Computed properties of RuPtGe2Si2 (R-3m)

This crystal was modelled from RuNiGe2Si2 (R-3m; itself made from CoNiSi4 by substitution) by replacing Ni by Pt.

The geometry is from r2SCAN (VASP, 500 eV cutoff) under symmetry constraints. Single-point runs followed with the hybrid HSE06 (VASP) and RPA@r2SCAN (VASP). Values from PBEsol (VASP) follow a separate relaxation.

Computing times, on virtual CPUs of a shared Intel Xeon server
Method | k-points | One run
r2SCAN (VASP) | 10×10×10 | not given
r2SCAN (GPAW) | 10×10×10 | 8.3 min on 8 CPUs
PBEsol (VASP) | 10×10×10 | not given
MVS (VASP) | 10×10×10 | not given
r2SCAN+rVV10 (VASP) | 10×10×10 | not given
HSE06 (VASP) | 8×8×8 | not given
RPA@r2SCAN (VASP) | n/a | not given
PBEsol+DMFT (w2dynamics) | 10×10×10 | not given
One run is the wall time to compute the 6-atom cell from scratch, at fixed geometry with those k-points, plus any analysis of its bands, orbitals and charges, which differs between methods. HSE06 (VASP) takes its exact exchange from every second k-point along each axis. The RPA's time for a cell covers about twenty starts of its program, on the primitive cell and several k-meshes, which count as one run. DMFT's k-points and times are for primitive cells, which can have fewer atoms, and one run covers its bands and all the iterations of its loop.

The RPA's numerical error is about 5 meV per atom in a crystal with a clear gap and 15 in one without, or at times three times that, so it doesn't resolve smaller differences. HSE06 tends to make a metal's bands too wide and its moments too large, so a GGA is often nearer to measurement. The density of states is a broadened average over interpolated bands, and can be 20% or more from the value at the Fermi level itself.

data_RuPtGe2Si2
_symmetry_space_group_name_H-M 'R-3m'
_symmetry_Int_Tables_number 166
_cell_length_a 4.052
_cell_length_b 4.052
_cell_length_c 20.755
_cell_angle_alpha 90
_cell_angle_beta 90
_cell_angle_gamma 120
loop_
_atom_site_label
_atom_site_fract_x
_atom_site_fract_y
_atom_site_fract_z
Si1 0 0 0.1208
Pt1 0 0 0.5
Ge1 0 0 0.3763
Ru1 0 0 0

Property | r2SCAN | HSE06 | PBEsol | RPA@r2SCAN
Formation energy (eV/atom) | −0.242 | n/a | −0.308 | −0.170
Volume per atom (Å³) | 16.39 | n/a | 16.31 | n/a
Density of states at E_F (states/eV per atom) | 0.41 | 0.34 | 0.43 | n/a

It has no band gap in r2SCAN. It has none in HSE06 either. Dynamical mean-field theory (PBEsol+DMFT in w2dynamics; U = 4.7 eV and J = 0.62 eV on Ru d) describes the paramagnet at 600 K. Such results depend on U and J. The paramagnet is a Fermi liquid. It has a mass enhancement of 1.0 and no large unscreened d moment.

At 0 K, the machine-learned potential SevenNet-l3i5 finds almost no stiffness against one strain.